Relaxed structures: BaMn2As2

Films of BaMn2As2 with (101) faces were cut to different thicknesses. Each has the bulk's composition, and bare surfaces. Indices refer to the conventional cell of the ordered crystal (I4/mmm). The in-plane lattice was held at the bulk's, and all atoms relaxed.

BaMn2As2 (I4/mmm), spin-polarized, not the ground state, relaxed in PBE (Quantum ESPRESSO):
{"group": "I4/mmm", "cell": {"a": 3.904, "c": 13.538}, "sites": [["As", "4e", 0, 0, 0.3559], ["Ba", "2a", 0, 0, 0], ["Mn", "4d", 0, 0.5, 0.25]]}

The (101) surface of BaMn2As2 (I4/mmm), 3.7 Å film, spin-polarized, not the ground state, relaxed in PBE (Quantum ESPRESSO):
5
Lattice="3.9036 0 0 -1.9518 7.0457 0 0 0 15.6663" pbc="T T F"
As 0 5.882 6.544
Mn 1.952 4.594 6.959
Ba 0 1.085 7.833
Mn 0 4.621 8.707
As 1.952 3.333 9.122

The (101) surface of BaMn2As2 (I4/mmm), 7.5 Å film, spin-polarized, not the ground state, relaxed in PBE (Quantum ESPRESSO):
10
Lattice="3.9036 0 0 -1.9518 7.0457 0 0 0 19.4113" pbc="T T F"
As 0 5.723 6.478
Mn 1.952 4.579 7.1
Ba 0 0.978 7.748
Mn 0 4.874 8.845
As 1.952 3.408 9.196
As 0 6.892 10.215
Mn 1.952 5.425 10.566
Ba 0 2.276 11.663
Mn 0 5.721 12.312
As 1.952 4.577 12.933

The (101) surface of BaMn2As2 (I4/mmm), 11.2 Å film, spin-polarized, not the ground state, relaxed in PBE (Quantum ESPRESSO):
15
Lattice="3.9036 0 0 -1.9518 7.0457 0 0 0 23.1564" pbc="T T F"
As 0 5.769 6.467
Mn 1.952 4.615 7.075
Ba 0 0.986 7.778
Mn 0 4.885 8.811
As 1.952 3.445 9.169
As 0 6.814 10.249
Mn 1.952 5.416 10.616
Ba 0 2.169 11.578
Mn 0 5.968 12.54
As 1.952 4.57 12.907
As 1.952 0.894 13.987
Mn 1.952 6.499 14.345
Ba 0 3.352 15.378
Mn 0 6.769 16.081
As 1.952 5.615 16.689
